Relaxed structures: SrRuO3

In SrRuO3, every Ru atom was replaced by Ti or Hf. Each began in the structure of SrRuO3, and the atoms and the lattice relaxed within its symmetry.

SrHfO3 (I4/mcm), held on the lattice of SrRuO3, relaxed in r2SCAN (VASP):
{"group": "I4/mcm", "cell": {"a": 5.523, "c": 7.993}, "sites": [["Hf", "4c", 0, 0, 0], ["O", "4a", 0, 0, 0.25], ["O", "8h", 0.1883, 0.3117, 0.5], ["Sr", "4b", 0, 0.5, 0.25]]}

SrHfO3 (I4/mcm), held on the lattice of SrRuO3, relaxed in PBEsol (VASP):
{"group": "I4/mcm", "cell": {"a": 5.489, "c": 7.911}, "sites": [["Hf", "4c", 0, 0, 0], ["O", "4a", 0, 0, 0.25], ["O", "8h", 0.185, 0.315, 0.5], ["Sr", "4b", 0, 0.5, 0.25]]}
